Tetragonal Ti4Pt5Al from first principles

Ti4Pt5Al was derived from Ti4Ru5Al (P4/mmm) by replacing Ru by Pt.

The geometry is from PBEsol (VASP, 450 eV cutoff) under symmetry constraints. Values from the machine-learned potential PET-OMat-S follow a separate relaxation.

Computing times, on virtual CPUs of a shared Intel Xeon server
Method | k-points | One run
PBEsol (VASP) | 11×11×2 | not given
PET-OMat-S | n/a | under 1 s on 1 CPU
PBEsol+DMFT (w2dynamics) | 12×12×2 | 16 min on 8 CPUs
One run is the wall time to compute the 10-atom cell from scratch, at fixed geometry with those k-points, plus any analysis of its bands, orbitals and charges, which differs between methods. DMFT's k-points and times are for primitive cells, which can have fewer atoms, and one run covers its bands and all the iterations of its loop.

The cell's proportions changed by 36% as it relaxed. The density of states is a broadened average over interpolated bands, and can be 20% or more from the value at the Fermi level itself.

{"space_group": "P4/mmm (No. 123)", "abc_angstrom": [2.792, 2.792, 18.955], "angles": [90, 90, 90], "sites": [["Al", "1b", 0, 0, 0.5], ["Ti", "2g", 0, 0, 0.1018], ["Ti", "2g", 0, 0, 0.3042], ["Pt", "1c", 0.5, 0.5, 0], ["Pt", "2h", 0.5, 0.5, 0.203], ["Pt", "2h", 0.5, 0.5, 0.4086]]}

Formation energy (eV/atom): PBEsol gives −0.955, PET-OMat-S gives −0.928
Volume per atom (Å³): PBEsol gives 14.77, PET-OMat-S gives 15.33
Bulk modulus (GPa): PET-OMat-S gives 185
Density of states at E_F (states/eV per atom): PBEsol gives 0.84

It has no band gap in PBEsol, and the states at the Fermi level are mainly Ti d and Pt d. Dynamical mean-field theory (PBEsol+DMFT in w2dynamics; U = 3.7 eV and J = 0.57 eV on Ti d) describes the paramagnet at 600 K. Such results depend on U and J. The paramagnet is a Fermi liquid. It has a mass enhancement of 1.2 and no large unscreened d moment.

At 0 K, PET-OMat-S finds no imaginary vibration in a supercell of 40 atoms.